Relaxed structures: Mg2BiAsO6

In Mg2BiAsO6, one O atom in 24 (4-fold site) was replaced by S or Cl. All runs used one cell of 40 atoms, in which the atoms and the lattice relaxed.

Mg2BiAsO6 (Cmcm), relaxed in r2SCAN+D4:
{"group": "Cmcm", "cell": {"a": 7.866, "b": 12.199, "c": 5.386}, "sites": [["As", "4c", 0, 0.3021, 0.75], ["Bi", "4c", 0, 0.0941, 0.25], ["Mg", "8g", 0.1949, 0.4087, 0.25], ["O", "8e", 0.1695, 0, 0], ["O", "8f", 0, 0.3832, 0.0054], ["O", "8g", 0.1768, 0.2274, 0.75]]}

Mg2BiAsO6 (Cmcm), relaxed in HSE06:
{"group": "Cmcm", "cell": {"a": 7.903, "b": 12.347, "c": 5.393}, "sites": [["As", "4c", 0, 0.3014, 0.75], ["Bi", "4c", 0, 0.0911, 0.25], ["Mg", "8g", 0.1955, 0.4071, 0.25], ["O", "8e", 0.1687, 0, 0], ["O", "8f", 0, 0.3815, 0.0047], ["O", "8g", 0.1744, 0.2266, 0.75]]}

Mg2BiAsO6 (Cmcm), relaxed in HISS:
{"group": "Cmcm", "cell": {"a": 7.864, "b": 12.266, "c": 5.367}, "sites": [["As", "4c", 0, 0.3014, 0.75], ["Bi", "4c", 0, 0.0914, 0.25], ["Mg", "8g", 0.195, 0.4076, 0.25], ["O", "8e", 0.1675, 0, 0], ["O", "8f", 0, 0.3815, 0.0036], ["O", "8g", 0.1736, 0.2262, 0.75]]}

S substituting for O (4-fold site) in Mg2BiAsO6 (Cmcm), 1 in 24, relaxed in r2SCAN:
{"group": "C2", "cell": {"a": 16.046, "b": 8.008, "c": 10.987, "beta": 129.95}, "sites": [["As", "4c", 0.1937, 0.5108, 0.0787], ["As", "4c", 0.2022, 0.5041, 0.5838], ["Bi", "4c", 0.0934, 0.9734, 0.4525], ["Bi", "4c", 0.0946, 0.9866, 0.9716], ["Mg", "4c", 0.0892, 0.6863, 0.2213], ["Mg", "4c", 0.0896, 0.2952, 0.2208], ["Mg", "4c", 0.0969, 0.6962, 0.723], ["Mg", "4c", 0.1096, 0.3094, 0.7612], ["O", "2a", 0, 0.1631, 0], ["O", "2a", 0, 0.8159, 0], ["O", "2b", 0, 0.811, 0.5], ["O", "4c", 0.006, 0.1509, 0.7628], ["O", "4c", 0.0068, 0.8187, 0.759], ["O", "4c", 0.1051, 0.4962, 0.8772], ["O", "4c", 0.1126, 0.4926, 0.3821], ["O", "4c", 0.1237, 0.4948, 0.1456], ["O", "4c", 0.1422, 0.5014, 0.6674], ["O", "4c", 0.2091, 0.8467, 0.3401], ["O", "4c", 0.2168, 0.856, 0.8444], ["O", "4c", 0.2333, 0.1882, 0.3663], ["O", "4c", 0.249, 0.7005, 0.12], ["S", "2b", 0, 0.194, 0.5]]}

S substituting for O (4-fold site) in Mg2BiAsO6 (Cmcm), 1 in 24, relaxed in PBEsol:
{"group": "C2", "cell": {"a": 16.05, "b": 8.036, "c": 10.98, "beta": 130.07}, "sites": [["As", "4c", 0.1935, 0.5122, 0.0779], ["As", "4c", 0.2022, 0.509, 0.5833], ["Bi", "4c", 0.0942, 0.9684, 0.4536], ["Bi", "4c", 0.0945, 0.981, 0.9715], ["Mg", "4c", 0.0898, 0.6845, 0.2215], ["Mg", "4c", 0.0907, 0.2911, 0.2214], ["Mg", "4c", 0.0975, 0.6941, 0.7234], ["Mg", "4c", 0.1094, 0.3056, 0.7615], ["O", "2a", 0, 0.1596, 0], ["O", "2a", 0, 0.8099, 0], ["O", "2b", 0, 0.8065, 0.5], ["O", "4c", 0.0053, 0.1476, 0.7621], ["O", "4c", 0.0067, 0.814, 0.7586], ["O", "4c", 0.1041, 0.4949, 0.875], ["O", "4c", 0.1127, 0.4898, 0.3807], ["O", "4c", 0.1245, 0.4921, 0.147], ["O", "4c", 0.1432, 0.4988, 0.6691], ["O", "4c", 0.1995, 0.864, 0.332], ["O", "4c", 0.2125, 0.863, 0.8437], ["O", "4c", 0.2415, 0.2008, 0.3745], ["O", "4c", 0.2449, 0.7058, 0.1177], ["S", "2b", 0, 0.1908, 0.5]]}

S substituting for O (4-fold site) in Mg2BiAsO6 (Cmcm), 1 in 24, relaxed in r2SCAN+D4:
{"group": "C2", "cell": {"a": 15.956, "b": 7.981, "c": 10.961, "beta": 130.04}, "sites": [["As", "4c", 0.1933, 0.5109, 0.5787], ["As", "4c", 0.2017, 0.5037, 0.084], ["Bi", "4c", 0.0946, 0.9738, 0.9535], ["Bi", "4c", 0.0956, 0.9869, 0.4726], ["Mg", "4c", 0.0884, 0.6859, 0.721], ["Mg", "4c", 0.0892, 0.2956, 0.7205], ["Mg", "4c", 0.0964, 0.6961, 0.2227], ["Mg", "4c", 0.1087, 0.31, 0.2611], ["O", "2a", 0, 0.8109, 0], ["O", "2b", 0, 0.1638, 0.5], ["O", "2b", 0, 0.8158, 0.5], ["O", "4c", 0.006, 0.151, 0.2628], ["O", "4c", 0.0068, 0.8197, 0.2589], ["O", "4c", 0.1033, 0.4967, 0.3767], ["O", "4c", 0.1112, 0.4924, 0.8818], ["O", "4c", 0.1237, 0.4949, 0.6467], ["O", "4c", 0.142, 0.5011, 0.1685], ["O", "4c", 0.2095, 0.8454, 0.8403], ["O", "4c", 0.2176, 0.8545, 0.3457], ["O", "4c", 0.2336, 0.1884, 0.8664], ["O", "4c", 0.2491, 0.7009, 0.6199], ["S", "2a", 0, 0.1941, 0]]}

S substituting for O (4-fold site) in Mg2BiAsO6 (Cmcm), 1 in 24, relaxed in HSE06:
{"group": "C2", "cell": {"a": 16.119, "b": 8.011, "c": 10.97, "beta": 129.72}, "sites": [["As", "4c", 0.1943, 0.5099, 0.0785], ["As", "4c", 0.2029, 0.5044, 0.5833], ["Bi", "4c", 0.0913, 0.9735, 0.4504], ["Bi", "4c", 0.0924, 0.987, 0.9694], ["Mg", "4c", 0.0906, 0.6871, 0.222], ["Mg", "4c", 0.091, 0.2952, 0.2221], ["Mg", "4c", 0.098, 0.6966, 0.7236], ["Mg", "4c", 0.1108, 0.3093, 0.7611], ["O", "2a", 0, 0.1615, 0], ["O", "2a", 0, 0.8181, 0], ["O", "2b", 0, 0.8134, 0.5], ["O", "4c", 0.0055, 0.1507, 0.7625], ["O", "4c", 0.0067, 0.8185, 0.7589], ["O", "4c", 0.1085, 0.4962, 0.878], ["O", "4c", 0.1152, 0.493, 0.3824], ["O", "4c", 0.1231, 0.4949, 0.143], ["O", "4c", 0.1414, 0.5019, 0.6639], ["O", "4c", 0.2088, 0.8481, 0.3399], ["O", "4c", 0.2174, 0.8551, 0.8442], ["O", "4c", 0.2327, 0.1873, 0.3661], ["O", "4c", 0.2497, 0.1981, 0.8779], ["S", "2b", 0, 0.1933, 0.5]]}

S substituting for O (4-fold site) in Mg2BiAsO6 (Cmcm), 1 in 24, relaxed in HISS:
{"group": "C2", "cell": {"a": 16.033, "b": 7.972, "c": 10.921, "beta": 129.81}, "sites": [["As", "4c", 0.1943, 0.5105, 0.5787], ["As", "4c", 0.2027, 0.5033, 0.0833], ["Bi", "4c", 0.0914, 0.9737, 0.9507], ["Bi", "4c", 0.0928, 0.9876, 0.4697], ["Mg", "4c", 0.0902, 0.6868, 0.7219], ["Mg", "4c", 0.0906, 0.296, 0.7218], ["Mg", "4c", 0.0978, 0.6962, 0.2239], ["Mg", "4c", 0.1103, 0.3101, 0.2607], ["O", "2a", 0, 0.8146, 0], ["O", "2b", 0, 0.1607, 0.5], ["O", "2b", 0, 0.8199, 0.5], ["O", "4c", 0.0055, 0.1499, 0.2627], ["O", "4c", 0.0067, 0.8202, 0.2589], ["O", "4c", 0.1085, 0.4966, 0.3787], ["O", "4c", 0.115, 0.4928, 0.8829], ["O", "4c", 0.1233, 0.4954, 0.6427], ["O", "4c", 0.141, 0.5019, 0.163], ["O", "4c", 0.2099, 0.8463, 0.8405], ["O", "4c", 0.217, 0.8566, 0.3434], ["O", "4c", 0.2317, 0.1847, 0.8649], ["O", "4c", 0.2494, 0.1978, 0.3782], ["S", "2a", 0, 0.1922, 0]]}

Cl substituting for O (4-fold site) in Mg2BiAsO6 (Cmcm), 1 in 24, spin-polarized, relaxed in r2SCAN:
{"group": "C2", "cell": {"a": 16.057, "b": 7.993, "c": 10.992, "beta": 129.86}, "sites": [["As", "4c", 0.1949, 0.5051, 0.0794], ["As", "4c", 0.2007, 0.512, 0.5802], ["Bi", "4c", 0.0947, 0.9909, 0.9691], ["Bi", "4c", 0.1061, 0.9512, 0.4591], ["Cl", "2b", 0, 0.1975, 0.5], ["Mg", "4c", 0.0883, 0.6886, 0.2132], ["Mg", "4c", 0.0898, 0.2925, 0.2214], ["Mg", "4c", 0.0961, 0.6961, 0.7219], ["Mg", "4c", 0.1084, 0.3091, 0.7623], ["O", "2a", 0, 0.162, 0], ["O", "2a", 0, 0.8172, 0], ["O", "2b", 0, 0.8137, 0.5], ["O", "4c", 0.0048, 0.8173, 0.758], ["O", "4c", 0.0078, 0.1538, 0.7634], ["O", "4c", 0.1097, 0.5042, 0.8777], ["O", "4c", 0.1136, 0.4945, 0.3796], ["O", "4c", 0.1219, 0.4902, 0.1417], ["O", "4c", 0.1407, 0.4972, 0.663], ["O", "4c", 0.1992, 0.8695, 0.3411], ["O", "4c", 0.2236, 0.8402, 0.858], ["O", "4c", 0.241, 0.203, 0.3714], ["O", "4c", 0.2422, 0.1894, 0.8567]]}

Cl substituting for O (4-fold site) in Mg2BiAsO6 (Cmcm), 1 in 24, spin-polarized, relaxed in PBEsol:
{"group": "C2", "cell": {"a": 16.027, "b": 8.017, "c": 10.994, "beta": 129.95}, "sites": [["As", "4c", 0.1941, 0.5055, 0.0785], ["As", "4c", 0.2001, 0.5144, 0.5795], ["Bi", "4c", 0.0956, 0.9848, 0.9706], ["Bi", "4c", 0.1042, 0.9559, 0.4559], ["Cl", "2b", 0, 0.2014, 0.5], ["Mg", "4c", 0.0889, 0.6859, 0.2148], ["Mg", "4c", 0.0907, 0.2885, 0.2216], ["Mg", "4c", 0.0963, 0.6966, 0.7209], ["Mg", "4c", 0.1091, 0.308, 0.765], ["O", "2a", 0, 0.1583, 0], ["O", "2a", 0, 0.8121, 0], ["O", "2b", 0, 0.8161, 0.5], ["O", "4c", 0.0045, 0.8141, 0.757], ["O", "4c", 0.0063, 0.1494, 0.7606], ["O", "4c", 0.1068, 0.5048, 0.8752], ["O", "4c", 0.1128, 0.4911, 0.3781], ["O", "4c", 0.1219, 0.4869, 0.1431], ["O", "4c", 0.1417, 0.4969, 0.6657], ["O", "4c", 0.1937, 0.8798, 0.3351], ["O", "4c", 0.2235, 0.8412, 0.8636], ["O", "4c", 0.2445, 0.1921, 0.8553], ["O", "4c", 0.2466, 0.2103, 0.3785]]}

Cl substituting for O (4-fold site) in Mg2BiAsO6 (Cmcm), 1 in 24, spin-polarized, relaxed in r2SCAN+D4:
{"group": "C2", "cell": {"a": 15.983, "b": 7.963, "c": 10.962, "beta": 129.97}, "sites": [["As", "4c", 0.1946, 0.5053, 0.0795], ["As", "4c", 0.2001, 0.5115, 0.5802], ["Bi", "4c", 0.0957, 0.9906, 0.9702], ["Bi", "4c", 0.107, 0.9525, 0.46], ["Cl", "2b", 0, 0.1979, 0.5], ["Mg", "4c", 0.0876, 0.6878, 0.2133], ["Mg", "4c", 0.0894, 0.2923, 0.2212], ["Mg", "4c", 0.0956, 0.6964, 0.7215], ["Mg", "4c", 0.1079, 0.31, 0.7624], ["O", "2a", 0, 0.1621, 0], ["O", "2a", 0, 0.8165, 0], ["O", "2b", 0, 0.8145, 0.5], ["O", "4c", 0.0048, 0.8181, 0.7577], ["O", "4c", 0.0079, 0.1537, 0.7633], ["O", "4c", 0.1082, 0.5051, 0.8772], ["O", "4c", 0.1123, 0.4937, 0.379], ["O", "4c", 0.1219, 0.4899, 0.1426], ["O", "4c", 0.1402, 0.4973, 0.6635], ["O", "4c", 0.1996, 0.8683, 0.341], ["O", "4c", 0.2243, 0.8391, 0.8594], ["O", "4c", 0.2412, 0.203, 0.3716], ["O", "4c", 0.242, 0.1899, 0.8558]]}
